Relaxed structures: Ag2HgGeSSe3

In Ag2HgGeSSe3, a fraction x of the Ag atoms was replaced by Na. Every composition used one cell of 8 atoms with 2 of these sites, and the atoms and the lattice relaxed.

Ag2HgGeSSe3 (Cm), relaxed in AM05 (VASP):
{"group": "Cm", "cell": {"a": 8.228, "b": 8.324, "c": 7.174, "beta": 124.63}, "sites": [["Ag", "4b", 0.4945, 0.2665, 0.0012], ["Ge", "2a", 0.0004, 0, 0.4831], ["Hg", "2a", 0.0041, 0.5, 0.4887], ["S", "2a", 0.1122, 0, 0.2581], ["Se", "2a", 0.1444, 0.5, 0.2305], ["Se", "4b", 0.1138, 0.2287, 0.7321]]}

NaAgHgGeSSe3 (P1), relaxed in PBEsol (our DFT code):
8
Lattice="0.0802 -5.7121 -0.1088 -5.7899 0.0047 0.0991 2.9279 2.7167 -6.2467" pbc="T T T"
Na 1.868 -1.74 -6.287
Se 0.097 -2.993 -4.534
Se -2.971 0.236 -4.459
Ge 1.43 -4.384 -3.145
Hg -1.6 -1.519 -3.037
S 0.202 -0.097 -1.766
Se -3.065 -3.089 -1.483
Ag -4.241 -1.307 0.037

NaAgHgGeSSe3 (P1), relaxed in AM05 (VASP):
8
Lattice="0.0817 -5.7871 -0.0723 -5.8339 0.0058 0.0644 2.9113 2.792 -6.2837" pbc="T T T"
Na 1.746 -1.672 -6.322
Ag -1.438 1.465 -6.251
Se 0.092 -3.084 -4.542
Se -2.989 0.214 -4.479
Ge 1.458 -4.431 -3.119
Hg -1.543 -1.526 -3.069
S 0.207 -0.049 -1.747
Se -3.112 -3.056 -1.532

Na2HgGeSSe3 (Cm), relaxed in PBEsol (our DFT code):
{"group": "Cm", "cell": {"a": 7.746, "b": 8.099, "c": 6.797, "beta": 109.08}, "sites": [["Ge", "2a", 0.0274, 0, 0.4748], ["Hg", "2a", 0.0259, 0.5, 0.4886], ["Na", "4b", 0.426, 0.2553, 0.041], ["S", "2a", 0.1827, 0, 0.25], ["Se", "2a", 0.2242, 0.5, 0.2228], ["Se", "4b", 0.0829, 0.2259, 0.7045]]}

Na2HgGeSSe3 (Cm), relaxed in HSE06 (our DFT code):
{"group": "Cm", "cell": {"a": 7.857, "b": 8.168, "c": 6.976, "beta": 110.74}, "sites": [["Ge", "2a", 0.0242, 0, 0.4769], ["Hg", "2a", 0.0267, 0.5, 0.4903], ["Na", "4b", 0.4326, 0.2628, 0.0313], ["S", "2a", 0.1755, 0, 0.2625], ["Se", "2a", 0.22, 0.5, 0.2311], ["Se", "4b", 0.0832, 0.2246, 0.7019]]}
